Relaxed structures: LaCo

In LaCo, every Co atom was replaced by Ni or Ir. Each began in the structure of LaCo, and the atoms and the lattice relaxed within its symmetry.

LaCo (R-3m), relaxed in MS-PBEl (VASP):
{"group": "R-3m", "cell": {"a": 3.996, "c": 22.161}, "sites": [["Co", "6c", 0, 0, 0.3326], ["La", "6c", 0, 0, 0.0828]]}

LaCo (R-3m), relaxed in HSEsol (our DFT code):
{"group": "R-3m", "cell": {"a": 3.973, "c": 21.063}, "sites": [["Co", "6c", 0, 0, 0.3323], ["La", "6c", 0, 0, 0.085]]}

LaCo (R-3m), relaxed in optB88-vdW (SIESTA):
{"group": "R-3m", "cell": {"a": 4.004, "c": 21.183}, "sites": [["Co", "6c", 0, 0, 0.3329], ["La", "6c", 0, 0, 0.0884]]}

LaNi (R-3m), relaxed in r2SCAN (our DFT code):
{"group": "R-3m", "cell": {"a": 4.074, "c": 21.902}, "sites": [["La", "6c", 0, 0, 0.0846], ["Ni", "6c", 0, 0, 0.3337]]}

LaNi (R-3m), relaxed in PBEsol (our DFT code):
{"group": "R-3m", "cell": {"a": 4.038, "c": 21.101}, "sites": [["La", "6c", 0, 0, 0.0862], ["Ni", "6c", 0, 0, 0.3338]]}

LaNi (R-3m), relaxed in MS-PBEl (VASP):
{"group": "R-3m", "cell": {"a": 4.073, "c": 21.767}, "sites": [["La", "6c", 0, 0, 0.0839], ["Ni", "6c", 0, 0, 0.3337]]}

LaNi (R-3m), relaxed in HSE06 (our DFT code):
{"group": "R-3m", "cell": {"a": 4.107, "c": 21.721}, "sites": [["La", "6c", 0, 0, 0.0838], ["Ni", "6c", 0, 0, 0.3334]]}

LaIr (R-3m), relaxed in r2SCAN (our DFT code):
{"group": "R-3m", "cell": {"a": 4.367, "c": 22.483}, "sites": [["Ir", "6c", 0, 0, 0.3328], ["La", "6c", 0, 0, 0.0823]]}

LaIr (R-3m), relaxed in PBEsol (our DFT code):
{"group": "R-3m", "cell": {"a": 4.335, "c": 21.593}, "sites": [["Ir", "6c", 0, 0, 0.3327], ["La", "6c", 0, 0, 0.0847]]}

LaIr (R-3m), relaxed in MS-PBEl (VASP):
{"group": "R-3m", "cell": {"a": 4.34, "c": 22.59}, "sites": [["Ir", "6c", 0, 0, 0.333], ["La", "6c", 0, 0, 0.0818]]}

LaIr (R-3m), relaxed in HSEsol (our DFT code):
{"group": "R-3m", "cell": {"a": 4.334, "c": 22.003}, "sites": [["Ir", "6c", 0, 0, 0.3328], ["La", "6c", 0, 0, 0.0826]]}

LaIr (R-3m), relaxed in HSE06 (our DFT code):
{"group": "R-3m", "cell": {"a": 4.366, "c": 22.361}, "sites": [["Ir", "6c", 0, 0, 0.3329], ["La", "6c", 0, 0, 0.0819]]}

LaIr (R-3m), relaxed in optB88-vdW (SIESTA):
{"group": "R-3m", "cell": {"a": 4.38, "c": 21.033}, "sites": [["Ir", "6c", 0, 0, 0.3323], ["La", "6c", 0, 0, 0.0881]]}

LaIr (R-3m), held on the lattice of LaCo, relaxed in r2SCAN (our DFT code):
{"group": "R-3m", "cell": {"a": 4.001, "c": 22.212}, "sites": [["Ir", "6c", 0, 0, 0.3064], ["La", "6c", 0, 0, 0.0955]]}

LaIr (R-3m), held on the lattice of LaCo, relaxed in PBEsol (our DFT code):
{"group": "R-3m", "cell": {"a": 3.954, "c": 21.12}, "sites": [["Ir", "6c", 0, 0, 0.3045], ["La", "6c", 0, 0, 0.1001]]}

LaIr (R-3m), held on the lattice of LaCo, relaxed in MS-PBEl (VASP):
{"group": "R-3m", "cell": {"a": 3.995, "c": 22.119}, "sites": [["Ir", "6c", 0, 0, 0.3095], ["La", "6c", 0, 0, 0.0943]]}

LaIr (R-3m), held on the lattice of LaCo, relaxed in HSE06 (our DFT code):
{"group": "R-3m", "cell": {"a": 4.021, "c": 21.654}, "sites": [["Ir", "6c", 0, 0, 0.3074], ["La", "6c", 0, 0, 0.096]]}
